Relaxed structures: NbWS4

Biaxial strain was applied to NbWS4 in the (100) plane. Positive strain is tensile. Indices refer to the conventional cell of the ordered crystal (Cm). On the hexagonal axes of the simpler crystal in which Nb and W aren't told apart, (100) is of the type {0001}. The atoms and the rest of the lattice relaxed, so that the only stress is the imposed one.

NbWS4 (Cm), -1% biaxial strain in the (100) plane, relaxed in r2SCAN+D3(BJ) (VASP):
{"group": "Cm", "cell": {"a": 12.245, "b": 3.221, "c": 5.598, "beta": 98.86}, "sites": [["Nb", "2a", 0.4991, 0, 0.4943], ["S", "2a", 0.1258, 0.5, 0.8806], ["S", "2a", 0.1291, 0, 0.3722], ["S", "2a", 0.3688, 0.5, 0.2845], ["S", "2a", 0.372, 0, 0.7951], ["W", "2a", 0.4991, 0.5, 0.0046]]}

NbWS4 (Cm), -1% biaxial strain in the (100) plane, relaxed in PBE+D3(BJ) (VASP):
{"group": "Cm", "cell": {"a": 11.946, "b": 3.199, "c": 5.555, "beta": 98.9}, "sites": [["Nb", "2a", 0.4991, 0, 0.4956], ["S", "2a", 0.1305, 0.5, 0.8812], ["S", "2a", 0.1334, 0, 0.3733], ["S", "2a", 0.3645, 0.5, 0.284], ["S", "2a", 0.3673, 0, 0.7936], ["W", "2a", 0.4991, 0.5, 0.0035]]}

NbWS4 (Cm), +1% biaxial strain in the (100) plane, relaxed in r2SCAN+D3(BJ) (VASP):
{"group": "Cm", "cell": {"a": 12.182, "b": 3.286, "c": 5.711, "beta": 99.14}, "sites": [["Nb", "2a", 0.4991, 0, 0.4944], ["S", "2a", 0.1248, 0.5, 0.8812], ["S", "2a", 0.1278, 0, 0.3714], ["S", "2a", 0.37, 0.5, 0.2839], ["S", "2a", 0.373, 0, 0.796], ["W", "2a", 0.4991, 0.5, 0.0043]]}

NbWS4 (Cm), +1% biaxial strain in the (100) plane, relaxed in PBE+D3(BJ) (VASP):
{"group": "Cm", "cell": {"a": 11.886, "b": 3.264, "c": 5.668, "beta": 99.21}, "sites": [["Nb", "2a", 0.4992, 0, 0.4955], ["S", "2a", 0.1293, 0.5, 0.8819], ["S", "2a", 0.132, 0, 0.3728], ["S", "2a", 0.3657, 0.5, 0.2832], ["S", "2a", 0.3685, 0, 0.7944], ["W", "2a", 0.4992, 0.5, 0.0035]]}

NbWS4 (Cm), +2% biaxial strain in the (100) plane, relaxed in r2SCAN+D3(BJ) (VASP):
{"group": "Cm", "cell": {"a": 12.151, "b": 3.319, "c": 5.768, "beta": 99.27}, "sites": [["Nb", "2a", 0.4991, 0, 0.4944], ["S", "2a", 0.1244, 0.5, 0.8815], ["S", "2a", 0.1273, 0, 0.371], ["S", "2a", 0.3705, 0.5, 0.2836], ["S", "2a", 0.3735, 0, 0.7966], ["W", "2a", 0.4991, 0.5, 0.0043]]}

NbWS4 (Cm), +2% biaxial strain in the (100) plane, relaxed in PBE+D3(BJ) (VASP):
{"group": "Cm", "cell": {"a": 11.85, "b": 3.296, "c": 5.724, "beta": 99.38}, "sites": [["Nb", "2a", 0.4992, 0, 0.4955], ["S", "2a", 0.1288, 0.5, 0.8822], ["S", "2a", 0.1314, 0, 0.3725], ["S", "2a", 0.3663, 0.5, 0.2828], ["S", "2a", 0.369, 0, 0.7948], ["W", "2a", 0.4993, 0.5, 0.0035]]}

NbWS4 (Cm), +2% biaxial strain in the (100) plane, other dimensions held, relaxed in r2SCAN+D3(BJ) (VASP):
{"group": "Cm", "cell": {"a": 12.222, "b": 3.319, "c": 5.768, "beta": 99.18}, "sites": [["Nb", "2a", 0.4991, 0, 0.4943], ["S", "2a", 0.1237, 0.5, 0.8811], ["S", "2a", 0.1266, 0, 0.3706], ["S", "2a", 0.3713, 0.5, 0.284], ["S", "2a", 0.3742, 0, 0.7969], ["W", "2a", 0.4991, 0.5, 0.0043]]}

NbWS4 (Cm), +2% biaxial strain in the (100) plane, other dimensions held, relaxed in PBE+D3(BJ) (VASP):
{"group": "Cm", "cell": {"a": 11.922, "b": 3.296, "c": 5.724, "beta": 99.23}, "sites": [["Nb", "2a", 0.4991, 0, 0.4954], ["S", "2a", 0.1281, 0.5, 0.8816], ["S", "2a", 0.1307, 0, 0.3719], ["S", "2a", 0.367, 0.5, 0.2835], ["S", "2a", 0.3697, 0, 0.7954], ["W", "2a", 0.4992, 0.5, 0.0035]]}
